Relaxed structures: Pt2Ni2GeSi3

In Pt2Ni2GeSi3, every Ni atom was replaced by Ru, Pd or Ir. Each began in the structure of Pt2Ni2GeSi3, and the atoms and the lattice relaxed within its symmetry.

Pt2Ir2GeSi3 (Pm), held on the lattice of Pt2Ni2GeSi3, relaxed in PBE (VASP):
{"group": "Pm", "cell": {"a": 5.452, "b": 3.502, "c": 5.943, "beta": 90.37}, "sites": [["Ge", "1a", 0.6746, 0, 0.9244], ["Ir", "1a", 0.0069, 0, 0.2035], ["Ir", "1a", 0.5031, 0, 0.3056], ["Pt", "1b", 0.0049, 0.5, 0.8033], ["Pt", "1b", 0.4951, 0.5, 0.6849], ["Si", "1a", 0.1769, 0, 0.574], ["Si", "1b", 0.318, 0.5, 0.0917], ["Si", "1b", 0.8206, 0.5, 0.4127]]}
